Relaxed structures: InGa2Al3N6

One point defect at a time was put into InGa2Al3N6: In-on-Al antisite (site 3 of 3); Ga vacancy (site 2 of 2). The perfect cell has 36 atoms. Its lattice was held, and the atoms relaxed.

InGa2Al3N6 (Cm), relaxed in PBE (VASP):
{"group": "Cm", "cell": {"a": 11.884, "b": 3.223, "c": 7.67, "beta": 104.8}, "sites": [["Al", "2a", 0.1092, 0.5, 0.715], ["Al", "2a", 0.2213, 0, 0.4511], ["Al", "2a", 0.4471, 0.5, 0.3967], ["Ga", "2a", 0.0542, 0.5, 0.1123], ["Ga", "2a", 0.3925, 0.5, 0.7666], ["In", "2a", 0.2785, 0, 0.0585], ["N", "2a", 0.0214, 0, 0.6447], ["N", "2a", 0.0708, 0, 0.2714], ["N", "2a", 0.1654, 0.5, 0.9669], ["N", "2a", 0.2339, 0.5, 0.5932], ["N", "2a", 0.3546, 0, 0.3466], ["N", "2a", 0.4111, 0, 0.9169]]}

A neutral In-on-Al antisite (site 3 of 3) in InGa2Al3N6 (Cm), 36-atom cell, relaxed in PBE (VASP):
36
Lattice="-5.9419 4.8346 0.0168 5.9419 4.8346 -0.0168 1.9379 0 -7.4212" pbc="T T T"
In 5.134 3.219 -7.02
In -0.818 4.835 -6.962
In 5.134 6.45 -7.02
Ga 2.403 1.636 -6.618
Ga 2.354 4.835 -6.586
Ga 2.403 8.033 -6.618
N -3.482 4.835 -5.49
N 2.23 3.218 -5.412
N 2.23 6.451 -5.412
N -0.584 1.782 -4.887
N -0.584 7.887 -4.887
N -0.436 4.835 -4.836
Al 0.534 3.253 -4.475
In 6.483 4.835 -4.538
Al 0.534 6.416 -4.475
Al 3.646 3.194 -4.076
Al -2.193 4.835 -4.059
Al 3.646 6.475 -4.076
N -2.385 3.237 -2.996
N 3.572 4.835 -3.033
N -2.385 6.432 -2.996
N 0.946 3.219 -2.636
N 0.946 6.45 -2.636
N -4.982 4.835 -2.451
Al 1.862 1.616 -2.096
Al 1.848 4.835 -2.118
Al 1.862 8.053 -2.096
Ga -0.828 3.226 -1.725
Ga 5.107 4.835 -1.713
Ga -0.828 6.444 -1.725
N -0.892 1.618 -0.602
N -0.902 4.835 -0.609
N -0.892 8.051 -0.602
N 2.055 1.62 -0.259
N 2.055 8.049 -0.259
N 2.022 4.835 -0.248

A neutral Ga vacancy (site 2 of 2) in InGa2Al3N6 (Cm), 36-atom cell, spin-polarized, relaxed in PBE (VASP):
35
Lattice="-5.9419 4.8346 0.0168 5.9419 4.8346 -0.0168 1.9379 0 -7.4212" pbc="T T T"
In 5.136 3.251 -7.008
In -0.796 4.835 -6.98
In 5.136 6.418 -7.008
Ga 2.389 1.604 -6.572
Ga 2.349 4.835 -6.586
Ga 2.389 8.065 -6.572
N 2.253 3.226 -5.406
N -3.686 4.835 -5.388
N 2.253 6.443 -5.406
N -0.466 1.608 -4.844
N -0.468 4.835 -4.84
N -0.466 8.062 -4.844
Al 0.538 3.22 -4.48
Al 6.456 4.835 -4.484
Al 0.538 6.449 -4.48
Al 3.706 3.214 -4.088
Al 3.706 6.455 -4.088
Al -2.265 4.835 -4.046
N 3.373 4.835 -3.19
N -2.365 3.211 -3.009
N -2.365 6.458 -3.009
N -4.78 4.835 -2.706
N 0.924 3.213 -2.639
N 0.924 6.456 -2.639
Al 1.855 1.633 -2.101
Al 1.802 4.835 -2.128
Al 1.855 8.036 -2.101
Ga -0.826 3.213 -1.752
Ga -0.826 6.457 -1.752
N -0.895 4.835 -0.625
N -0.889 1.779 -0.493
N -0.889 7.89 -0.493
N 2.011 4.835 -0.262
N 2.042 1.616 -0.24
N 2.042 8.054 -0.24
